CdSn2I4Br2 (C2/m)

This crystal was derived from CdSn2I6 (C2/m) by replacing 33.3% of the I by Br in an ordered pattern.

Method
The geometry is from rVV10 (our DFT code, 420 eV cutoff) under symmetry constraints. Single-point runs followed with the hybrid HSE06 (our DFT code). Values from r2SCAN+rVV10 (our DFT code) follow a separate relaxation.

Computing times, on virtual CPUs of a shared AMD EPYC server
Method | k-points | One run
rVV10 (our DFT code) | 6×6×3 | 73 s on 1 CPU
r2SCAN+rVV10 (our DFT code) | 6×6×3 | 34 s on 2 CPUs
DSH (VASP) | 3×3×1 | not given
HSE06 (our DFT code) | 4×4×2 | 88 s on 2 CPUs
One run is the wall time to compute the 9-atom cell from scratch, at fixed geometry with those k-points, plus any analysis of its bands, orbitals and charges, which differs between methods. One run of DSH (VASP) leaves out the run for its permittivity. Semilocal runs correct the energies, forces and stresses of HSE06 (our DFT code) for a coarse k-mesh, and a single run's time leaves them out.

Spin-orbit coupling is left out of the properties listed below, though the crystal holds I. The formation energy's elemental references include the Br2 molecule and the I2 molecule. The HSE06 k-mesh is coarse, which can put its gap about 0.05 eV off. The geometry comes from the rVV10 functional, which tends to make lattice constants too large, by up to about 3%.

Structure
data_CdSn2I4Br2
_symmetry_space_group_name_H-M 'C2/m'
_symmetry_Int_Tables_number 12
_cell_length_a 15.133
_cell_length_b 4.386
_cell_length_c 10.514
_cell_angle_alpha 90
_cell_angle_beta 103.84
_cell_angle_gamma 90
loop_
_atom_site_label
_atom_site_fract_x
_atom_site_fract_y
_atom_site_fract_z
Cd1 0 0 0
Sn1 0.6677 0 0.3282
Br1 0.0253 0 0.2815
I1 0.3281 0 0.3636
I2 0.6409 0 0.0143

Properties
Property | rVV10 | HSE06 | r2SCAN+rVV10
Band gap (eV) | 1.71 | 2.66 | 2.31
Formation energy (eV/atom) | −0.950 | n/a | −0.922
Volume per atom (Å³) | 37.65 | n/a | 37.14
Bulk modulus (GPa) | 18 | n/a | 15
Harmonic-mean electron mass (m_e) | 0.370 | 0.401 | 0.440
Harmonic-mean hole mass (m_e) | n/a | 0.83 | 0.95

In rVV10 the gap is indirect; the valence edge is mainly I p, Br p and Sn s.

Stability
At 0 K, rVV10 finds no imaginary vibration at the zone centre.